Relaxed structures: InSiTe3

In InSiTe3, one Si atom in 6 was replaced by S, Sn or Tl. All runs used one cell of 30 atoms, in which the atoms and the lattice relaxed.

InSiTe3 (P-31m), relaxed in SCAN+rVV10 (VASP):
{"group": "P-31m", "cell": {"a": 7.091, "c": 7.21}, "sites": [["In", "2c", "1/3", "2/3", 0], ["Si", "2e", 0, 0, 0.1597], ["Te", "6k", 0, 0.3383, 0.2622]]}

InSiTe3 (P-31m), relaxed in LDA (CP2K):
{"group": "P-31m", "cell": {"a": 7.021, "c": 7.025}, "sites": [["In", "2c", "1/3", "2/3", 0], ["Si", "2e", 0, 0, 0.163], ["Te", "6k", 0, 0.34, 0.2687]]}

S substituting for Si in InSiTe3 (P-31m), 1 in 6, relaxed in r2SCAN+D3(BJ) (our DFT code):
{"group": "R3m", "cell": {"a": 12.348, "c": 21.361}, "sites": [["In", "18c", 0.0015, 0.3377, 0.0022], ["S", "3a", 0, 0, 0.9283], ["Si", "3a", 0, 0, 0.0338], ["Si", "3a", 0, 0, 0.2829], ["Si", "3a", 0, 0, 0.391], ["Si", "3a", 0, 0, 0.6142], ["Si", "3a", 0, 0, 0.7223], ["Te", "9b", 0.0797, 0.5399, 0.5808], ["Te", "9b", 0.1084, 0.5542, 0.2477], ["Te", "9b", 0.1101, 0.555, 0.9129], ["Te", "9b", 0.2147, 0.1074, 0.0804], ["Te", "9b", 0.2213, 0.4425, 0.4245], ["Te", "9b", 0.2213, 0.4427, 0.0918]]}

S substituting for Si in InSiTe3 (P-31m), 1 in 6, relaxed in rVV10 (our DFT code):
{"group": "R3m", "cell": {"a": 12.59, "c": 21.179}, "sites": [["In", "18c", 0.0013, 0.3372, 0.0021], ["S", "3a", 0, 0, 0.9277], ["Si", "3a", 0, 0, 0.0355], ["Si", "3a", 0, 0, 0.2814], ["Si", "3a", 0, 0, 0.3919], ["Si", "3a", 0, 0, 0.6139], ["Si", "3a", 0, 0, 0.7244], ["Te", "9b", 0.0799, 0.5399, 0.5772], ["Te", "9b", 0.1097, 0.5549, 0.245], ["Te", "9b", 0.1111, 0.2222, 0.2431], ["Te", "9b", 0.2143, 0.1071, 0.0833], ["Te", "9b", 0.2216, 0.4432, 0.4277], ["Te", "9b", 0.2219, 0.4437, 0.0946]]}

S substituting for Si in InSiTe3 (P-31m), 1 in 6, relaxed in SCAN+rVV10 (VASP):
{"group": "R3m", "cell": {"a": 12.343, "c": 21.382}, "sites": [["In", "18c", 0.0046, 0.3345, 0.3361], ["S", "3a", 0, 0, 0.9263], ["Si", "3a", 0, 0, 0.0306], ["Si", "3a", 0, 0, 0.2832], ["Si", "3a", 0, 0, 0.3909], ["Si", "3a", 0, 0, 0.615], ["Si", "3a", 0, 0, 0.7229], ["Te", "9b", 0.0774, 0.5387, 0.581], ["Te", "9b", 0.1088, 0.5544, 0.2475], ["Te", "9b", 0.1096, 0.5548, 0.9131], ["Te", "9b", 0.2132, 0.1066, 0.0798], ["Te", "9b", 0.2211, 0.4423, 0.0915], ["Te", "9b", 0.2213, 0.4426, 0.4253]]}

S substituting for Si in InSiTe3 (P-31m), 1 in 6, relaxed in HSE06+D3(BJ) (our DFT code):
{"group": "R3m", "cell": {"a": 12.144, "c": 20.421}, "sites": [["In", "18c", 0.0011, 0.3378, 0.0026], ["S", "3a", 0, 0, 0.9237], ["Si", "3a", 0, 0, 0.0333], ["Si", "3a", 0, 0, 0.2792], ["Si", "3a", 0, 0, 0.3913], ["Si", "3a", 0, 0, 0.6138], ["Si", "3a", 0, 0, 0.726], ["Te", "9b", 0.0797, 0.5398, 0.5772], ["Te", "9b", 0.1069, 0.5534, 0.2451], ["Te", "9b", 0.1077, 0.5538, 0.9088], ["Te", "9b", 0.2151, 0.1075, 0.0838], ["Te", "9b", 0.2202, 0.4405, 0.4291], ["Te", "9b", 0.2208, 0.4415, 0.0949]]}

S substituting for Si in InSiTe3 (P-31m), 1 in 6, relaxed in LDA (CP2K):
{"group": "R3m", "cell": {"a": 12.228, "c": 20.791}, "sites": [["In", "18c", 0.001, 0.3373, 0.0026], ["S", "3a", 0, 0, 0.925], ["Si", "3a", 0, 0, 0.0321], ["Si", "3a", 0, 0, 0.2819], ["Si", "3a", 0, 0, 0.392], ["Si", "3a", 0, 0, 0.6142], ["Si", "3a", 0, 0, 0.7244], ["Te", "9b", 0.0765, 0.5383, 0.5779], ["Te", "9b", 0.1073, 0.5537, 0.2457], ["Te", "9b", 0.1087, 0.5543, 0.9107], ["Te", "9b", 0.2146, 0.1073, 0.0821], ["Te", "9b", 0.2205, 0.441, 0.4275], ["Te", "9b", 0.2207, 0.4414, 0.0944]]}

Sn substituting for Si in InSiTe3 (P-31m), 1 in 6, relaxed in r2SCAN+D3(BJ) (our DFT code):
{"group": "R3m", "cell": {"a": 12.347, "c": 21.759}, "sites": [["In", "18c", 0.0003, 0.332, 0.3336], ["Si", "3a", 0, 0, 0.0562], ["Si", "3a", 0, 0, 0.2816], ["Si", "3a", 0, 0, 0.3878], ["Si", "3a", 0, 0, 0.614], ["Si", "3a", 0, 0, 0.7201], ["Sn", "3a", 0, 0, 0.94], ["Te", "9b", 0.0863, 0.5431, 0.5764], ["Te", "9b", 0.1085, 0.5542, 0.2475], ["Te", "9b", 0.109, 0.5545, 0.9141], ["Te", "9b", 0.2204, 0.4408, 0.7531], ["Te", "9b", 0.221, 0.4419, 0.4206], ["Te", "9b", 0.2211, 0.4421, 0.0879]]}

Sn substituting for Si in InSiTe3 (P-31m), 1 in 6, relaxed in rVV10 (our DFT code):
{"group": "R3m", "cell": {"a": 12.589, "c": 21.554}, "sites": [["In", "18c", 0.0003, 0.3321, 0.3337], ["Si", "3a", 0, 0, 0.0573], ["Si", "3a", 0, 0, 0.2806], ["Si", "3a", 0, 0, 0.3893], ["Si", "3a", 0, 0, 0.6128], ["Si", "3a", 0, 0, 0.7215], ["Sn", "3a", 0, 0, 0.9379], ["Te", "9b", 0.086, 0.543, 0.5731], ["Te", "9b", 0.1096, 0.5548, 0.2445], ["Te", "9b", 0.1102, 0.5551, 0.9111], ["Te", "9b", 0.2211, 0.4422, 0.756], ["Te", "9b", 0.2215, 0.443, 0.4237], ["Te", "9b", 0.2216, 0.4432, 0.0912]]}

Sn substituting for Si in InSiTe3 (P-31m), 1 in 6, relaxed in SCAN+rVV10 (VASP):
{"group": "R3m", "cell": {"a": 12.355, "c": 21.682}, "sites": [["In", "18c", 0.0001, 0.3329, 0.3335], ["Si", "3a", 0, 0, 0.0552], ["Si", "3a", 0, 0, 0.2833], ["Si", "3a", 0, 0, 0.3895], ["Si", "3a", 0, 0, 0.6138], ["Si", "3a", 0, 0, 0.72], ["Sn", "3a", 0, 0, 0.9384], ["Te", "9b", 0.0851, 0.5426, 0.576], ["Te", "9b", 0.1085, 0.5542, 0.2468], ["Te", "9b", 0.1096, 0.5548, 0.9145], ["Te", "9b", 0.2206, 0.4412, 0.7532], ["Te", "9b", 0.2206, 0.4412, 0.0885], ["Te", "9b", 0.2209, 0.4419, 0.4207]]}

Sn substituting for Si in InSiTe3 (P-31m), 1 in 6, relaxed in HSE06+D3(BJ) (our DFT code):
{"group": "R3m", "cell": {"a": 12.146, "c": 20.792}, "sites": [["In", "18c", 0.0003, 0.3322, 0.3338], ["Si", "3a", 0, 0, 0.0574], ["Si", "3a", 0, 0, 0.2794], ["Si", "3a", 0, 0, 0.3897], ["Si", "3a", 0, 0, 0.612], ["Si", "3a", 0, 0, 0.7223], ["Sn", "3a", 0, 0, 0.9371], ["Te", "9b", 0.0846, 0.5423, 0.5729], ["Te", "9b", 0.1067, 0.5533, 0.244], ["Te", "9b", 0.1072, 0.5536, 0.9104], ["Te", "9b", 0.2198, 0.4396, 0.7565], ["Te", "9b", 0.2201, 0.4402, 0.4243], ["Te", "9b", 0.2202, 0.4404, 0.0916]]}

Sn substituting for Si in InSiTe3 (P-31m), 1 in 6, relaxed in LDA (CP2K):
{"group": "R3m", "cell": {"a": 12.232, "c": 21.18}, "sites": [["In", "18c", 0.0003, 0.3322, 0.3337], ["Si", "3a", 0, 0, 0.0564], ["Si", "3a", 0, 0, 0.2806], ["Si", "3a", 0, 0, 0.3888], ["Si", "3a", 0, 0, 0.613], ["Si", "3a", 0, 0, 0.7212], ["Sn", "3a", 0, 0, 0.9389], ["Te", "9b", 0.0859, 0.543, 0.5742], ["Te", "9b", 0.1072, 0.5536, 0.2453], ["Te", "9b", 0.1077, 0.5539, 0.9118], ["Te", "9b", 0.2199, 0.4398, 0.7552], ["Te", "9b", 0.2203, 0.4405, 0.4229], ["Te", "9b", 0.2204, 0.4408, 0.0902]]}

Tl substituting for Si in InSiTe3 (P-31m), 1 in 6, relaxed in r2SCAN+D3(BJ) (our DFT code):
{"group": "R3m", "cell": {"a": 12.393, "c": 21.456}, "sites": [["In", "18c", 0.0036, 0.3367, 0.9996], ["Si", "3a", 0, 0, 0.0593], ["Si", "3a", 0, 0, 0.2826], ["Si", "3a", 0, 0, 0.3902], ["Si", "3a", 0, 0, 0.6121], ["Si", "3a", 0, 0, 0.7198], ["Te", "9b", 0.0797, 0.5399, 0.5768], ["Te", "9b", 0.1082, 0.5541, 0.246], ["Te", "9b", 0.1103, 0.5551, 0.9139], ["Te", "9b", 0.2209, 0.4419, 0.7537], ["Te", "9b", 0.2211, 0.4423, 0.0904], ["Te", "9b", 0.2213, 0.4426, 0.4207], ["Tl", "3a", 0, 0, 0.9346]]}

Tl substituting for Si in InSiTe3 (P-31m), 1 in 6, relaxed in rVV10 (our DFT code):
{"group": "R3m", "cell": {"a": 12.638, "c": 21.34}, "sites": [["In", "18c", 0.0034, 0.3365, 0.9997], ["Si", "3a", 0, 0, 0.0593], ["Si", "3a", 0, 0, 0.2817], ["Si", "3a", 0, 0, 0.3913], ["Si", "3a", 0, 0, 0.6117], ["Si", "3a", 0, 0, 0.7216], ["Te", "9b", 0.0781, 0.539, 0.5735], ["Te", "9b", 0.1097, 0.5549, 0.2432], ["Te", "9b", 0.1111, 0.2222, 0.2448], ["Te", "9b", 0.2217, 0.4434, 0.4238], ["Te", "9b", 0.2217, 0.4435, 0.7562], ["Te", "9b", 0.2218, 0.4435, 0.0934], ["Tl", "3a", 0, 0, 0.9311]]}

Tl substituting for Si in InSiTe3 (P-31m), 1 in 6, relaxed in SCAN+rVV10 (VASP):
{"group": "R3m", "cell": {"a": 12.388, "c": 21.435}, "sites": [["In", "18c", 0, 0.3318, 0.3332], ["Si", "3a", 0, 0, 0.0575], ["Si", "3a", 0, 0, 0.2839], ["Si", "3a", 0, 0, 0.3913], ["Si", "3a", 0, 0, 0.6104], ["Si", "3a", 0, 0, 0.718], ["Te", "9b", 0.0806, 0.5403, 0.5773], ["Te", "9b", 0.1075, 0.5538, 0.2447], ["Te", "9b", 0.1101, 0.5551, 0.9146], ["Te", "9b", 0.2207, 0.4415, 0.0909], ["Te", "9b", 0.2211, 0.4422, 0.7542], ["Te", "9b", 0.2216, 0.4433, 0.4203], ["Tl", "3a", 0, 0, 0.9334]]}

Tl substituting for Si in InSiTe3 (P-31m), 1 in 6, relaxed in HSE06+D3(BJ) (our DFT code):
{"group": "R3m", "cell": {"a": 12.188, "c": 20.554}, "sites": [["In", "18c", 0.0029, 0.3361, 0.0001], ["Si", "3a", 0, 0, 0.0582], ["Si", "3a", 0, 0, 0.2796], ["Si", "3a", 0, 0, 0.3911], ["Si", "3a", 0, 0, 0.6116], ["Si", "3a", 0, 0, 0.7231], ["Te", "9b", 0.0777, 0.5388, 0.5731], ["Te", "9b", 0.1067, 0.5533, 0.2435], ["Te", "9b", 0.1079, 0.5539, 0.9102], ["Te", "9b", 0.2202, 0.4404, 0.4249], ["Te", "9b", 0.2204, 0.4409, 0.0934], ["Te", "9b", 0.2205, 0.441, 0.7569], ["Tl", "3a", 0, 0, 0.9299]]}

Tl substituting for Si in InSiTe3 (P-31m), 1 in 6, relaxed in LDA (CP2K):
{"group": "R3m", "cell": {"a": 12.281, "c": 20.904}, "sites": [["In", "18c", 0.0029, 0.3362, 0], ["Si", "3a", 0, 0, 0.057], ["Si", "3a", 0, 0, 0.2819], ["Si", "3a", 0, 0, 0.3914], ["Si", "3a", 0, 0, 0.6115], ["Si", "3a", 0, 0, 0.7212], ["Te", "9b", 0.0775, 0.5388, 0.5744], ["Te", "9b", 0.1072, 0.5536, 0.2437], ["Te", "9b", 0.1088, 0.5544, 0.9121], ["Te", "9b", 0.2205, 0.4411, 0.0931], ["Te", "9b", 0.2206, 0.4411, 0.4232], ["Te", "9b", 0.2207, 0.4414, 0.7555], ["Tl", "3a", 0, 0, 0.9308]]}
